Crystal record: FeBi2O6 (Pnnm)

This crystal was built from NiBi2O6 (Pnnm) by replacing Ni by Fe.

Method
The geometry is from r2SCAN (VASP, 520 eV cutoff) under symmetry constraints. Values from PBEsol (VASP) follow a separate relaxation.

Computing times, on virtual CPUs of a shared Intel Xeon server
Method | k-points | One run
r2SCAN (VASP) | 6×6×4 | not given
PBEsol (VASP) | 6×6×4 | not given
HSE06 (VASP) | 3×3×2 | not given
PBEsol+DMFT (w2dynamics) | 6×6×4 | 11 min on 8 CPUs
One run is the wall time to compute the 18-atom cell from scratch, at fixed geometry with those k-points, plus any analysis of its bands, orbitals and charges, which differs between methods. DMFT's k-points and times are for primitive cells, which can have fewer atoms, and one run covers its bands and all the iterations of its loop.

r2SCAN tends to overstate a metal's moments. Optical values are for the mean permittivity over polarisations, from direct transitions, broadened by 0.1 eV or more, and lack excitons, local fields and phonons. They have a k-mesh of their own (8×8×6), which can leave them a few per cent off. Free electrons have Gaussian fillings of 0.2 eV here, and an assumed damping of 0.1 eV. In tests on known metals, the reflectance of orange or red light was typically 5 points off, but up to 30 in coloured ones such as copper and gold. Where d or f shells are partly filled, semilocal DFT can put their empty levels several eV too low, or make an insulator a metal, and the spectrum is then far off. In tests on known crystals, the index and extinction at 193 nm were typically 0.1 off, and at times 0.6. The density of states is a broadened average over interpolated bands, and can be 20% or more from the value at the Fermi level itself. Bulk FeBi2O6 was computed with parallel spins. At its relaxed geometry under PBEsol, one antiparallel start ends about 20 meV per magnetic atom higher, and no other order was tried. That test may not hold for r2SCAN, which finds much larger moments.

Structure
data_FeBi2O6
_symmetry_space_group_name_H-M 'Pnnm'
_symmetry_Int_Tables_number 58
_cell_length_a 5.35
_cell_length_b 5.708
_cell_length_c 8.462
_cell_angle_alpha 90
_cell_angle_beta 90
_cell_angle_gamma 90
loop_
_atom_site_label
_atom_site_fract_x
_atom_site_fract_y
_atom_site_fract_z
O1 0.202 0.168 0
O2 0.1425 0.3124 0.3436
Fe1 0.5 0 0
Bi1 0 0 0.2104

Properties
Property | r2SCAN | PBEsol
Formation energy (eV/atom) | −1.165 | −1.162
Spin moment per atom (μB) | 0.23 | 0.21
Volume per atom (Å³) | 14.36 | 14.16
Reflectance at 589 nm (%) | 23.3 | 32.1
Refractive index at 589 nm | 2.33 | 2.86
Extinction coefficient at 193 nm | 1.20 | 1.47
Density of states within 0.4 eV of E_F (states/eV per atom) | 0.27 | 0.35

It has no band gap in r2SCAN, and the states at the Fermi level are mainly O p and Fe d. The machine-learned potential PET-OMat-S has no result, as it relaxes the parent to another structure. Dynamical mean-field theory (PBEsol+DMFT in w2dynamics; U = 7.2 eV and J = 0.82 eV on Fe d; a static U of 8 eV on O p) describes the paramagnet at 600 K. Such results depend on U and J, and some true Mott insulators stay metals. The paramagnet is a bad metal, in which d electrons of Fe scatter too strongly to form quasiparticles, so it has no mass enhancement. It has unscreened d moments of up to 2.6 μB.